Relaxed structures: MgNiO2

Biaxial strain was applied to MgNiO2 in the (0001) plane. Positive strain is tensile. Indices refer to the conventional cell of the ordered crystal (R-3m). On the cubic axes of the simpler crystal in which Ni and Mg aren't told apart, (0001) is of the type {111}. The atoms and the rest of the lattice relaxed, so that the only stress is the imposed one.

MgNiO2 (R-3m), -2.4% biaxial strain in the (0001) plane, spin-polarized, relaxed in PBEsol (VASP):
{"group": "R-3m", "cell": {"a": 2.908, "c": 14.455}, "sites": [["Mg", "3a", 0, 0, 0], ["Ni", "3b", 0, 0, 0.5], ["O", "6c", 0, 0, 0.2507]]}

MgNiO2 (R-3m), -1.2% biaxial strain in the (0001) plane, spin-polarized, relaxed in PBEsol (VASP):
{"group": "R-3m", "cell": {"a": 2.944, "c": 14.312}, "sites": [["Mg", "3a", 0, 0, 0], ["Ni", "3b", 0, 0, 0.5], ["O", "6c", 0, 0, 0.2504]]}

MgNiO2 (R-3m), +1.2% biaxial strain in the (0001) plane, spin-polarized, relaxed in PBEsol (VASP):
{"group": "R-3m", "cell": {"a": 3.015, "c": 14.038}, "sites": [["Mg", "3a", 0, 0, 0], ["Ni", "3b", 0, 0, 0.5], ["O", "6c", 0, 0, 0.2498]]}

MgNiO2 (R-3m), +2.4% biaxial strain in the (0001) plane, spin-polarized, relaxed in PBEsol (VASP):
{"group": "R-3m", "cell": {"a": 3.051, "c": 13.904}, "sites": [["Mg", "3a", 0, 0, 0], ["Ni", "3b", 0, 0, 0.5], ["O", "6c", 0, 0, 0.2495]]}

MgNiO2 (R-3m), +2.4% biaxial strain in the (0001) plane, other dimensions held, spin-polarized, relaxed in PBEsol (VASP):
{"group": "R-3m", "cell": {"a": 3.051, "c": 14.174}, "sites": [["Mg", "3a", 0, 0, 0], ["Ni", "3b", 0, 0, 0.5], ["O", "6c", 0, 0, 0.2496]]}
